Relaxed structures: Y2RuAgC

In Y2RuAgC, one Ag atom in 6 was replaced by Cu, Cd or Pt. All runs used one cell of 30 atoms, in which the atoms and the lattice relaxed.

Y2RuAgC (P4/mmm), relaxed in HISS:
{"group": "P4/mmm", "cell": {"a": 4.989, "c": 3.845}, "sites": [["Ag", "1c", 0.5, 0.5, 0], ["C", "1b", 0, 0, 0.5], ["Ru", "1a", 0, 0, 0], ["Y", "2e", 0, 0.5, 0.5]]}

Cu substituting for Ag in Y2RuAgC (P4/mmm), 1 in 6, relaxed in r2SCAN:
{"group": "I4/mmm", "cell": {"a": 7.04, "c": 23.209}, "sites": [["Ag", "2b", 0, 0, 0.5], ["Ag", "4e", 0, 0, 0.1667], ["Ag", "4e", 0, 0, 0.3344], ["C", "4d", 0, 0.5, 0.25], ["C", "8g", 0, 0.5, 0.0834], ["Cu", "2a", 0, 0, 0], ["Ru", "4c", 0, 0.5, 0], ["Ru", "8g", 0, 0.5, 0.1666], ["Y", "8f", 0.25, 0.25, 0.25], ["Y", "16m", 0.2477, 0.2477, 0.082]]}

Cu substituting for Ag in Y2RuAgC (P4/mmm), 1 in 6, relaxed in PBEsol:
{"group": "I4/mmm", "cell": {"a": 6.953, "c": 23.109}, "sites": [["Ag", "2b", 0, 0, 0.5], ["Ag", "4e", 0, 0, "1/6"], ["Ag", "4e", 0, 0, 0.3344], ["C", "4d", 0, 0.5, 0.25], ["C", "8g", 0, 0.5, 0.0834], ["Cu", "2a", 0, 0, 0], ["Ru", "4c", 0, 0.5, 0], ["Ru", "8g", 0, 0.5, 0.1666], ["Y", "8f", 0.25, 0.25, 0.25], ["Y", "16m", 0.2478, 0.2478, 0.0821]]}

Cu substituting for Ag in Y2RuAgC (P4/mmm), 1 in 6, relaxed in HSE06:
{"group": "I4/mmm", "cell": {"a": 7.039, "c": 23.119}, "sites": [["Ag", "2b", 0, 0, 0.5], ["Ag", "4e", 0, 0, 0.1666], ["Ag", "4e", 0, 0, 0.3342], ["C", "4d", 0, 0.5, 0.25], ["C", "8g", 0, 0.5, 0.0834], ["Cu", "2a", 0, 0, 0], ["Ru", "4c", 0, 0.5, 0], ["Ru", "8g", 0, 0.5, 0.1666], ["Y", "8f", 0.25, 0.25, 0.25], ["Y", "16m", 0.248, 0.248, 0.0822]]}

Cu substituting for Ag in Y2RuAgC (P4/mmm), 1 in 6, relaxed in HISS:
{"group": "I4/mmm", "cell": {"a": 7.041, "c": 23.044}, "sites": [["Ag", "2b", 0, 0, 0.5], ["Ag", "4e", 0, 0, 0.1667], ["Ag", "4e", 0, 0, 0.3342], ["C", "4d", 0, 0.5, 0.25], ["C", "8g", 0, 0.5, 0.0834], ["Cu", "2a", 0, 0, 0], ["Ru", "4c", 0, 0.5, 0], ["Ru", "8g", 0, 0.5, 0.1666], ["Y", "8f", 0.25, 0.25, 0.25], ["Y", "16m", 0.2479, 0.2479, 0.0822]]}

Cd substituting for Ag in Y2RuAgC (P4/mmm), 1 in 6, relaxed in r2SCAN:
{"group": "I4/mmm", "cell": {"a": 7.059, "c": 23.285}, "sites": [["Ag", "2b", 0, 0, 0.5], ["Ag", "4e", 0, 0, 0.1664], ["Ag", "4e", 0, 0, 0.3324], ["C", "4d", 0, 0.5, 0.25], ["C", "8g", 0, 0.5, 0.0834], ["Cd", "2a", 0, 0, 0], ["Ru", "4c", 0, 0.5, 0], ["Ru", "8g", 0, 0.5, 0.1666], ["Y", "8f", 0.25, 0.25, 0.25], ["Y", "16m", 0.2481, 0.2481, 0.4154]]}

Cd substituting for Ag in Y2RuAgC (P4/mmm), 1 in 6, relaxed in PBEsol:
{"group": "I4/mmm", "cell": {"a": 6.971, "c": 23.186}, "sites": [["Ag", "2b", 0, 0, 0.5], ["Ag", "4e", 0, 0, 0.1663], ["Ag", "4e", 0, 0, 0.3323], ["C", "4d", 0, 0.5, 0.25], ["C", "8g", 0, 0.5, 0.0833], ["Cd", "2a", 0, 0, 0], ["Ru", "4c", 0, 0.5, 0], ["Ru", "8g", 0, 0.5, 0.1667], ["Y", "8f", 0.25, 0.25, 0.25], ["Y", "16m", 0.2481, 0.2481, 0.4153]]}

Cd substituting for Ag in Y2RuAgC (P4/mmm), 1 in 6, relaxed in HSE06:
{"group": "I4/mmm", "cell": {"a": 7.056, "c": 23.192}, "sites": [["Ag", "2b", 0, 0, 0.5], ["Ag", "4e", 0, 0, 0.1662], ["Ag", "4e", 0, 0, 0.3324], ["C", "4d", 0, 0.5, 0.25], ["C", "8g", 0, 0.5, 0.0834], ["Cd", "2a", 0, 0, 0], ["Ru", "4c", 0, 0.5, 0], ["Ru", "8g", 0, 0.5, 0.1666], ["Y", "8f", 0.25, 0.25, 0.25], ["Y", "16m", 0.2482, 0.2482, 0.4155]]}

Cd substituting for Ag in Y2RuAgC (P4/mmm), 1 in 6, relaxed in HISS:
{"group": "I4/mmm", "cell": {"a": 7.058, "c": 23.114}, "sites": [["Ag", "2b", 0, 0, 0.5], ["Ag", "4e", 0, 0, 0.1662], ["Ag", "4e", 0, 0, 0.3325], ["C", "4d", 0, 0.5, 0.25], ["C", "8g", 0, 0.5, 0.0834], ["Cd", "2a", 0, 0, 0], ["Ru", "4c", 0, 0.5, 0], ["Ru", "8g", 0, 0.5, 0.1666], ["Y", "8f", 0.25, 0.25, 0.25], ["Y", "16m", 0.2483, 0.2483, 0.4156]]}

Pt substituting for Ag in Y2RuAgC (P4/mmm), 1 in 6, relaxed in r2SCAN:
{"group": "I4/mmm", "cell": {"a": 7.045, "c": 23.177}, "sites": [["Ag", "2b", 0, 0, 0.5], ["Ag", "4e", 0, 0, 0.1682], ["Ag", "4e", 0, 0, 0.3355], ["C", "4d", 0, 0.5, 0.25], ["C", "8g", 0, 0.5, 0.0837], ["Pt", "2a", 0, 0, 0], ["Ru", "4c", 0, 0.5, 0], ["Ru", "8g", 0, 0.5, 0.1667], ["Y", "8f", 0.25, 0.25, 0.25], ["Y", "16m", 0.2462, 0.2462, 0.0806]]}

Pt substituting for Ag in Y2RuAgC (P4/mmm), 1 in 6, relaxed in PBEsol:
{"group": "I4/mmm", "cell": {"a": 6.957, "c": 23.086}, "sites": [["Ag", "2b", 0, 0, 0.5], ["Ag", "4e", 0, 0, 0.1681], ["Ag", "4e", 0, 0, 0.3352], ["C", "4d", 0, 0.5, 0.25], ["C", "8g", 0, 0.5, 0.0837], ["Pt", "2a", 0, 0, 0], ["Ru", "4c", 0, 0.5, 0], ["Ru", "8g", 0, 0.5, 0.1667], ["Y", "8f", 0.25, 0.25, 0.25], ["Y", "16m", 0.2464, 0.2464, 0.0808]]}

Pt substituting for Ag in Y2RuAgC (P4/mmm), 1 in 6, relaxed in HSE06:
{"group": "I4/mmm", "cell": {"a": 7.044, "c": 23.083}, "sites": [["Ag", "2b", 0, 0, 0.5], ["Ag", "4e", 0, 0, 0.1681], ["Ag", "4e", 0, 0, 0.3359], ["C", "4d", 0, 0.5, 0.25], ["C", "8g", 0, 0.5, 0.0838], ["Pt", "2a", 0, 0, 0], ["Ru", "4c", 0, 0.5, 0], ["Ru", "8g", 0, 0.5, 0.1666], ["Y", "8f", 0.25, 0.25, 0.25], ["Y", "16m", 0.2462, 0.2462, 0.0805]]}

Pt substituting for Ag in Y2RuAgC (P4/mmm), 1 in 6, relaxed in HISS:
{"group": "I4/mmm", "cell": {"a": 7.044, "c": 23.013}, "sites": [["Ag", "2b", 0, 0, 0.5], ["Ag", "4e", 0, 0, 0.168], ["Ag", "4e", 0, 0, 0.336], ["C", "4d", 0, 0.5, 0.25], ["C", "8g", 0, 0.5, 0.0839], ["Pt", "2a", 0, 0, 0], ["Ru", "4c", 0, 0.5, 0], ["Ru", "8g", 0, 0.5, 0.1665], ["Y", "8f", 0.25, 0.25, 0.25], ["Y", "16m", 0.2463, 0.2463, 0.0805]]}
